Tetragonal La2Pt4AlGeSi2 from first principles

La2Pt4AlGeSi2 was modelled from LaPt2GeSi (P4/nmm; itself made from LaPt2Ge2 by substitution) by making a 1 + 1 superlattice of Ge and Al (100) planes (on the ordered crystal's own axes).

We optimised the atoms and lattice with plane-wave PBE in VASP, keeping the symmetry. For comparison we relaxed it with the machine-learned potential MACE-MPA-0.

Computing times, on virtual CPUs of a shared server
Method | k-points | One run
PBE (VASP) | 7×7×3 | not given
MS2 (GPAW) | 7×7×3 | 6.3 min on 4 CPUs
MACE-MPA-0 | n/a | under 1 s on 1 CPU
One run is the wall time to compute the 10-atom cell from scratch, at fixed geometry with those k-points, plus any analysis of its bands, orbitals and charges, which differs between methods.

The density of states is a broadened average over interpolated bands, and can be 20% or more from the value at the Fermi level itself.

The crystal is tetragonal (P4mm). Its primitive cell in POSCAR format:
La2Pt4AlGeSi2
1.0
-4.3656 0 0
0 0 -4.3656
0 -10.046 0
Si Al Ge La Pt
2 1 1 2 4
Direct
0.5 0.5 0.5006
0 0 0.5006
0.5 0 0.8686
0 0.5 0.1334
0.5 0 0.2588
0 0.5 0.7378
0.5 0.5 0.9995
0 0 0.9995
0.5 0 0.6142
0 0.5 0.387

At 0 K, MACE-MPA-0 finds no imaginary vibration in a supercell of 40 atoms.

Property | PBE | MACE-MPA-0
Formation energy (eV/atom) | −1.075 | −1.085
Volume per atom (Å³) | 19.15 | 19.23
Bulk modulus (GPa) | n/a | 112
Density of states within 0.4 eV of E_F (states/eV per atom) | 0.53 | n/a

It has no band gap in PBE.